Computed properties of AgLa4AuO8 (Cmmm)

This crystal was derived from LiLa4AuO8 (Cmmm) by replacing Li by Ag.

The geometry is from PBEsol (VASP, 520 eV cutoff) under symmetry constraints. Values from the machine-learned potential MACE-MPA-0 follow a separate relaxation.

Computing times, on virtual CPUs of a shared server
Method | k-points | One run
PBEsol (VASP) | 6×6×6 | 2.8 min on 12 CPUs
TPSS (VASP) | 6×6×6 | 12 min on 8 CPUs
MACE-MPA-0 | n/a | under 1 s on 1 CPU
One run is the wall time to compute the 14-atom cell from scratch, at fixed geometry with those k-points, plus any analysis of its bands, orbitals and charges, which differs between methods.

A machine-learned potential finds that this structure, once disturbed, distorts and gains at least 32 meV per atom. The density of states is a broadened average over interpolated bands, and can be 20% or more from the value at the Fermi level itself.

Orthorhombic, Cmmm (No. 65), with a = 5.847 Å, b = 12.233 Å, c = 5.848 Å
Ag 2b (0, 1/2, 0)
O 8m (1/4, 1/4, 0.249), 8o (0.243, 0, 0.258)
La 4j (0, 0.3484, 1/2), 4i (0, 0.1513, 0)
Au 2d (0, 0, 1/2)

Property | Method and value
Formation energy (eV/atom) | PBEsol gives −2.608, MACE-MPA-0 gives −2.661
Volume per atom (Å³) | PBEsol gives 14.94, MACE-MPA-0 gives 15.63
Density of states within 0.4 eV of E_F (states/eV per atom) | PBEsol gives 0.05

It has no band gap in PBEsol.

At 0 K, MACE-MPA-0 finds it unstable, with imaginary vibration at the zone centre (down to 156i cm⁻¹).